Computed properties of YTiIr2 (P4/mmm)

YTiIr2 was modelled from YTiRu2 (P4/mmm) by replacing Ru by Ir.

How was it computed?
r2SCAN: meta-GGA DFT (our DFT code), gave the structure
HSE06: hybrid DFT (our DFT code), relaxed for itself

Computing times, on virtual CPUs of a shared AMD EPYC server
Method | k-points | One run
r2SCAN (our DFT code) | 12×12×6 | 29 s on 1 CPU
r2SCAN+D3(BJ) (our DFT code) | 12×12×6 | 23 s on 1 CPU
SCAN+rVV10 (VASP) | 12×12×6 | not given
HSE12s (our DFT code) | 10×10×5 | 32 s on 4 CPUs
HSE06 (our DFT code) | 10×10×5 | 29 s on 4 CPUs
PBEsol+DMFT (w2dynamics) | 18×18×8 | not given
One run is the wall time to compute the 4-atom cell from scratch, at fixed geometry with those k-points, plus any analysis of its bands, orbitals and charges, which differs between methods. DMFT's k-points and times are for primitive cells, which can have fewer atoms, and one run covers its bands and all the iterations of its loop.

The plasma energy is the unscreened one, from the bands' slopes on the Fermi surface, which was sampled on a fine grid of its own, and not on the k-mesh. It is not the plasmon's energy, which is shifted by transitions between bands. Among metals that have been measured, Drude fits to optical data mostly come within 10% of such values for simple and noble metals. They are up to about 40% lower for transition metals and their compounds, and lower still for strongly correlated ones. The mean over directions is a root mean square. Spin-orbit coupling can matter with Ir: in tests on metals with 5d elements, it lowered the plasma energy by 5% typically and 17% at most. The resistivity is only the part that phonons cause in a perfect, ordered crystal, by the Boltzmann equation with harmonic phonons and no thermal expansion. In tests, half of 74 compounds measured 1.1 to 2 times r2SCAN's value, or 1.2 to 2.1 times PBEsol's, in part from their defects. A quarter measured more, carbides often several times as much, and a few about a third less than was computed. Spin-orbit coupling is left out, and can matter with Ir: in tests with Ta, W, Re, Ir and Pt, leaving it out put the resistivity 4 to 36% low. The mean over directions is the inverse of the mean conductivity, and is near a polycrystal's value. HSE06 tends to make a metal's bands too wide and its moments too large, so a GGA is often nearer to measurement.

Where are the atoms?
The crystal is tetragonal (P4/mmm). Its primitive cell in extended XYZ format, in Å:
4
Lattice="3.0965 0 0 0 3.0965 0 0 0 7.1968" pbc="T T T"
Ti 0 0 3.598
Y 0 0 0
Ir 1.548 1.548 2.095
Ir 1.548 1.548 5.102

What is known of its stability?
At 0 K, r2SCAN finds no imaginary vibration in a supercell of 128 atoms.

What does the calculation predict?
Formation energy (eV/atom): r2SCAN gives −0.899, HSE06 gives −0.977
Volume per atom (Å³): r2SCAN gives 17.25, HSE06 gives 17.09
Resistivity from phonons at 300 K (mean over directions), in μΩ cm: r2SCAN gives 34.9
Drude plasma energy (mean over directions), in eV: r2SCAN gives 4.41

It has no band gap in r2SCAN, and the states at the Fermi level are mainly Ti d, Y d and Ir d. It has none in HSE12s or HSE06 either. The machine-learned potential PET-OMat-S has no result, as its relaxation didn't settle in 90 steps. Dynamical mean-field theory (PBEsol+DMFT in w2dynamics; U = 3.7 eV and J = 0.57 eV on Ti d) describes the paramagnet at 600 K. Such results depend on U and J. The paramagnet is a Fermi liquid. It has a mass enhancement of 1.1 and no large unscreened d moment.